Crystal record: TiFePtZn (F-43m)

This crystal was built from TiCoNiZn (F-43m) by replacing Ni by Pt, then replacing Co by Fe.

We optimised the atoms and lattice with plane-wave PBEsol in our DFT code, keeping the symmetry. We then ran OFR2 (VASP) and r2SCAN (GPAW) on the result. For comparison we relaxed it with the machine-learned potential MACE-MPA-0.

Computing times, on virtual CPUs of a shared AMD EPYC server
Method | k-points | One run
PBEsol (our DFT code) | 9×9×6 | 57 s on 1 CPU
OFR2 (VASP) | 9×9×6 | not given
r2SCAN (GPAW) | 9×9×6 | not given
HSE06 (our DFT code) | 7×7×5 | 61 s on 4 CPUs
HSEsol (our DFT code) | 7×7×5 | 58 s on 4 CPUs
MACE-MPA-0 | n/a | under 1 s on 1 CPU
One run is the wall time to compute the 8-atom cell from scratch, at fixed geometry with those k-points, plus any analysis of its bands, orbitals and charges, which differs between methods.

The properties listed below are for a state with no moment on Fe. OFR2 is an orbital-free form of r2SCAN, made for metals, which takes the density's Laplacian in place of the kinetic energy density. The density of states is a broadened average over interpolated bands, and can be 20% or more from the value at the Fermi level itself.

Property | Method and value
Formation energy (eV/atom) | PBEsol gives −0.520, MACE-MPA-0 gives −0.474
Volume per atom (Å³) | PBEsol gives 13.17, MACE-MPA-0 gives 13.92
Bulk modulus (GPa) | MACE-MPA-0 gives 168
Density of states within 0.4 eV of E_F (states/eV per atom) | PBEsol gives 0.39, OFR2 gives 0.35, r2SCAN gives 0.30

It has no band gap in PBEsol.

At 0 K, PBEsol finds no imaginary vibration at the zone centre.

{"space_group": "F-43m (No. 216)", "abc_angstrom": [5.95, 5.95, 5.95], "angles": [90, 90, 90], "sites": [["Ti", "4a", 0, 0, 0], ["Fe", "4d", 0.25, 0.25, 0.75], ["Pt", "4c", 0.25, 0.25, 0.25], ["Zn", "4b", 0, 0, 0.5]]}